Monoclinic NiAgBr6 from first principles

This crystal was derived from PdCuBr6 (C2/m) by replacing Cu by Ag, then replacing Pd by Ni.

Structure relaxed by r2SCAN+D3(BJ) in the program VASP. Also run on that structure: the hybrid HSE06+D3(BJ) (VASP) and mBEEF (VASP).

Computing times, on virtual CPUs of a shared Intel Xeon server
Method | k-points | One run
r2SCAN+D3(BJ) (VASP) | 8×8×6 | not given
r2SCAN+D3(BJ) (GPAW) | 8×8×6 | 7.1 min on 8 CPUs
mBEEF (VASP) | 8×8×6 | not given
HSE06+D3(BJ) (VASP) | 6×6×6 | not given
PBEsol+DMFT (w2dynamics) | 6×6×6 | not given
One run is the wall time to compute the 8-atom cell from scratch, at fixed geometry with those k-points, plus any analysis of its bands, orbitals and charges, which differs between methods. HSE06+D3(BJ) (VASP) takes its exact exchange from every second k-point along each axis. DMFT's k-points and times are for primitive cells, which can have fewer atoms, and one run covers its bands and all the iterations of its loop.

The properties listed below are for a state with no moment on Ni. The formation energy's elemental references include the Br2 molecule. HSE06+D3(BJ) tends to make a metal's bands too wide and its moments too large, so a GGA is often nearer to measurement. mBEEF is a meta-GGA that was fitted to molecules, solids and adsorption together. The density of states is a broadened average over interpolated bands, and can be 20% or more from the value at the Fermi level itself.

The crystal is monoclinic (C2/m). Its primitive cell in extended XYZ format, in Å:
8
Lattice="-6.2873 0.0743 -0.041 2.8555 -5.6019 -0.041 1.0161 1.6367 6.3314" pbc="T T T"
Ag 0 0 0
Br -0.412 -0.664 4.903
Br -2.003 -3.227 1.346
Br -4.98 -1.007 1.914
Br 2.565 -2.884 4.336
Br -3.722 1.019 4.336
Br 1.307 -4.91 1.914
Ni 0.508 0.818 3.166

Formation energy (eV/atom): r2SCAN+D3(BJ) gives −0.434
Volume per atom (Å³): r2SCAN+D3(BJ) gives 27.60
Density of states at E_F (states/eV per atom): r2SCAN+D3(BJ) gives 0.62, HSE06+D3(BJ) gives 0.28, mBEEF gives 0.54

It has no band gap in r2SCAN+D3(BJ), and the states at the Fermi level are mainly Br p and Ni d. It has none in HSE06+D3(BJ) either. Local-orbital optB88-vdW in the program SIESTA disagrees on the formation energy, giving −0.684 eV/atom. Dynamical mean-field theory (PBEsol+DMFT in w2dynamics; U = 8.9 eV and J = 0.93 eV on Ni d; a static U of 3 eV on Br p) describes the paramagnet at 600 K. Such results depend on U and J, and some true Mott insulators stay metals. The paramagnet is a Fermi liquid. It has a mass enhancement of 1.3 and no large unscreened d moment.